Tetragonal Ba3SnO5 from first principles

Ba3SnO5 was modelled from Ba3SiO5 (I4/mcm) by replacing Si by Sn.

Method
We optimised the atoms and lattice with plane-wave PBEsol in our DFT code, keeping the symmetry. We then ran the hybrid PBE0 (our DFT code) on the result. For comparison we relaxed it with the machine-learned potential MACE-MPA-0+D3(BJ) and r2SCAN (our DFT code).

Computing times, on virtual CPUs of a shared Intel Xeon (Granite Rapids) server
Method | k-points | One run
PBEsol (our DFT code) | 4×4×4 | 35 s on 1 CPU
r2SCAN (our DFT code) | 4×4×4 | 62 s on 1 CPU
PBE0 (our DFT code) | 3×3×3 | 3.9 min on 2 CPUs
MACE-MPA-0+D3(BJ) | n/a | under 1 s on 1 CPU
One run is the wall time to compute the 18-atom cell from scratch, at fixed geometry with those k-points, plus any analysis of its bands, orbitals and charges, which differs between methods.

A machine-learned potential finds that this structure, once disturbed, distorts and gains at least 9 meV per atom.

Properties
Property | Method and value
Band gap (eV) | PBEsol gives 1.34, PBE0 gives 3.57, r2SCAN gives 1.95
Formation energy (eV/atom) | PBEsol gives −2.379, MACE-MPA-0+D3(BJ) gives −2.534, r2SCAN gives −2.535
Volume per atom (Å³) | PBEsol gives 17.93, MACE-MPA-0+D3(BJ) gives 18.74, r2SCAN gives 18.46
Bulk modulus (GPa) | PBEsol gives 68, MACE-MPA-0+D3(BJ) gives 66
Harmonic-mean electron mass (m_e) | PBEsol gives 0.422, r2SCAN gives 0.460
Shear modulus (GPa) | PBEsol gives 35, MACE-MPA-0+D3(BJ) gives 31

In PBEsol the gap is direct; the valence edge is mainly O p; the conduction edge is mainly O p and Sn s. In VASP, PBEsol gives a band gap of 1.23 eV.

Stability
At 0 K, PBEsol finds it unstable, with imaginary vibration at the zone centre (down to 107i cm⁻¹).

Structure
The crystal is tetragonal, I4/mcm (No. 140), with a = 7.229 Å, c = 12.351 Å. Its sites are O 16l (0.351, 0.149, 0.1511), 4c (0, 0, 0); Sn 4b (0, 1/2, 1/4); Ba 8h (0.181, 0.319, 0), 4a (0, 0, 1/4). Sn has 4 O at 1.96 Å.